Relaxed structures: SnGe7

Biaxial strain was applied to SnGe7 in the (0001) plane. Positive strain is tensile. The atoms and the rest of the lattice relaxed, so that the only stress is the imposed one.

SnGe7 (R3), relaxed in PBE (GPAW):
{"group": "R3", "cell": {"a": 10.276, "c": 6.094}, "sites": [["Ge", "3a", 0, 0, 0.2668], ["Ge", "9b", 0.0403, 0.7617, 0.7724], ["Ge", "9b", 0.098, 0.403, 0.9007], ["Sn", "3a", 0, 0, 0.7137]]}

SnGe7 (R3), +1.2% biaxial strain in the (0001) plane, relaxed in PBE (GPAW):
{"group": "R3", "cell": {"a": 10.4, "c": 6.027}, "sites": [["Ge", "3a", 0, 0, 0.2623], ["Ge", "9b", 0.0418, 0.763, 0.7693], ["Ge", "9b", 0.0994, 0.4026, 0.9037], ["Sn", "3a", 0, 0, 0.7187]]}

SnGe7 (R3), +2.4% biaxial strain in the (0001) plane, relaxed in PBE (GPAW):
{"group": "R3", "cell": {"a": 10.523, "c": 5.961}, "sites": [["Ge", "3a", 0, 0, 0.2584], ["Ge", "9b", 0.0434, 0.7642, 0.7657], ["Ge", "9b", 0.1007, 0.4023, 0.9064], ["Sn", "3a", 0, 0, 0.7253]]}

SnGe7 (R3), +3.6% biaxial strain in the (0001) plane, relaxed in PBE (GPAW):
{"group": "R3", "cell": {"a": 10.646, "c": 5.894}, "sites": [["Ge", "3a", 0, 0, 0.2536], ["Ge", "9b", 0.045, 0.7655, 0.7624], ["Ge", "9b", 0.1019, 0.4019, 0.9092], ["Sn", "3a", 0, 0, 0.7313]]}

SnGe7 (R3), +3.6% biaxial strain in the (0001) plane, other dimensions held, relaxed in PBE (GPAW):
{"group": "R3", "cell": {"a": 10.646, "c": 6.094}, "sites": [["Ge", "3a", 0, 0, 0.2647], ["Ge", "9b", 0.0421, 0.7632, 0.771], ["Ge", "9b", 0.1005, 0.4011, 0.9006], ["Sn", "3a", 0, 0, 0.7203]]}
